Monoclinic CaLa3Rh4Sn8 from first principles

This crystal was built from CaRhSn2 (Cmcm) by replacing 75% of the Ca by La in an ordered pattern.

r2SCAN: meta-GGA DFT (our DFT code), gave the structure
HSE06: hybrid DFT (our DFT code), relaxed for itself
PBEsol: plane-wave DFT (our DFT code), relaxed for itself
PET-OMat-S: machine-learned potential, relaxed for itself

Computing times, on virtual CPUs of a shared AMD EPYC server
Method | k-points | One run
r2SCAN (our DFT code) | 6×6×6 | 5.2 min on 4 CPUs
r2SCAN (VASP) | 6×6×6 | not given
PBEsol (our DFT code) | 6×6×6 | 4.2 min on 2 CPUs
HSE06 (our DFT code) | 6×6×6 | 3.4 min on 16 CPUs
PET-OMat-S | n/a | under 1 s on 1 CPU
One run is the wall time to compute the 16-atom cell from scratch, at fixed geometry with those k-points, plus any analysis of its bands, orbitals and charges, which differs between methods.

HSE06 tends to make a metal's bands too wide and its moments too large, so a GGA is often nearer to measurement. The density of states is a broadened average over interpolated bands, and can be 20% or more from the value at the Fermi level itself.

The crystal is monoclinic (Cm). Its primitive cell in POSCAR format:
CaLa3Rh4Sn8
1.0
2.2152 5.6913 0
-6.6356 5.6873 0
4.4254 0.002 7.4585
La Ca Rh Sn
3 1 4 8
Direct
0.4714 0.657 0.2499
0.9713 0.1571 0.2501
0.5236 0.3428 0.75
0.0286 0.8418 0.75
0.568 0.0255 0.2539
0.0718 0.5216 0.2461
0.4339 0.9769 0.75
0.9269 0.4761 0.75
0.9988 0.7004 0.045
0.5062 0.1945 0.0445
0.9993 0.3 0.9529
0.4998 0.8038 0.9538
0.2022 0.0971 0.5471
0.7036 0.6 0.5462
0.8007 0.9 0.4555
0.2938 0.4054 0.455

Method | Formation energy (eV/atom) | Volume per atom (Å³) | Bulk modulus (GPa) | Density of states within 0.4 eV of E_F (states/eV per atom)
r2SCAN | −0.789 | 23.48 | n/a | 0.40
HSE06 | −0.884 | 23.16 | n/a | 0.32
PBEsol | −0.785 | 22.70 | n/a | 0.43
PET-OMat-S | −0.743 | 23.71 | 69 | n/a

It has no band gap in r2SCAN. It has none in HSE06 either.

At 0 K, PBEsol finds no imaginary vibration at the zone centre.